Relaxed structures: Cs2Pt3S2Se2

Biaxial strain was applied to Cs2Pt3S2Se2 in the (001) plane. Positive strain is tensile. Indices refer to the conventional cell of the ordered crystal (Fmm2). The atoms and the rest of the lattice relaxed, so that the only stress is the imposed one.

Cs2Pt3S2Se2 (Fmm2), -2% biaxial strain in the (001) plane, relaxed in PBEsol (VASP):
{"group": "Fmm2", "cell": {"a": 6.379, "b": 10.875, "c": 14.049}, "sites": [["Cs", "4a", 0, 0, 0.3522], ["Cs", "4a", 0, 0, 0.6546], ["Pt", "4a", 0, 0, 0.9948], ["Pt", "8b", 0.25, 0.25, 0.4947], ["S", "8c", 0, 0.1677, 0.892], ["Se", "8c", 0, 0.168, 0.1126]]}

Cs2Pt3S2Se2 (Fmm2), -1% biaxial strain in the (001) plane, relaxed in PBEsol (VASP):
{"group": "Fmm2", "cell": {"a": 6.444, "b": 10.986, "c": 13.878}, "sites": [["Cs", "4a", 0, 0, 0.3456], ["Cs", "4a", 0, 0, 0.6468], ["Pt", "4a", 0, 0, 0.0052], ["Pt", "8b", 0.25, 0.25, 0.0053], ["S", "8c", 0, 0.1677, 0.1084], ["Se", "8c", 0, 0.168, 0.8875]]}

Cs2Pt3S2Se2 (Fmm2), +1% biaxial strain in the (001) plane, relaxed in PBEsol (VASP):
{"group": "Fmm2", "cell": {"a": 6.574, "b": 11.208, "c": 13.553}, "sites": [["Cs", "4a", 0, 0, 0.355], ["Cs", "4a", 0, 0, 0.6549], ["Pt", "4a", 0, 0, 0.9946], ["Pt", "8b", 0.25, 0.25, 0.4947], ["S", "8c", 0, 0.1678, 0.8908], ["Se", "8c", 0, 0.1681, 0.1122]]}

Cs2Pt3S2Se2 (Fmm2), +2% biaxial strain in the (001) plane, relaxed in PBEsol (VASP):
{"group": "Fmm2", "cell": {"a": 6.639, "b": 11.319, "c": 13.401}, "sites": [["Cs", "4a", 0, 0, 0.3446], ["Cs", "4a", 0, 0, 0.6444], ["Pt", "4a", 0, 0, 0.0054], ["Pt", "8b", 0.25, 0.25, 0.0053], ["S", "8c", 0, 0.1678, 0.1096], ["Se", "8c", 0, 0.1681, 0.8879]]}

Cs2Pt3S2Se2 (Fmm2), +2% biaxial strain in the (001) plane, other dimensions held, relaxed in PBEsol (VASP):
{"group": "Fmm2", "cell": {"a": 6.639, "b": 11.319, "c": 13.711}, "sites": [["Cs", "4a", 0, 0, 0.3462], ["Cs", "4a", 0, 0, 0.6437], ["Pt", "4a", 0, 0, 0.0052], ["Pt", "8b", 0.25, 0.25, 0.0051], ["S", "8c", 0, 0.1677, 0.1071], ["Se", "8c", 0, 0.1679, 0.8902]]}
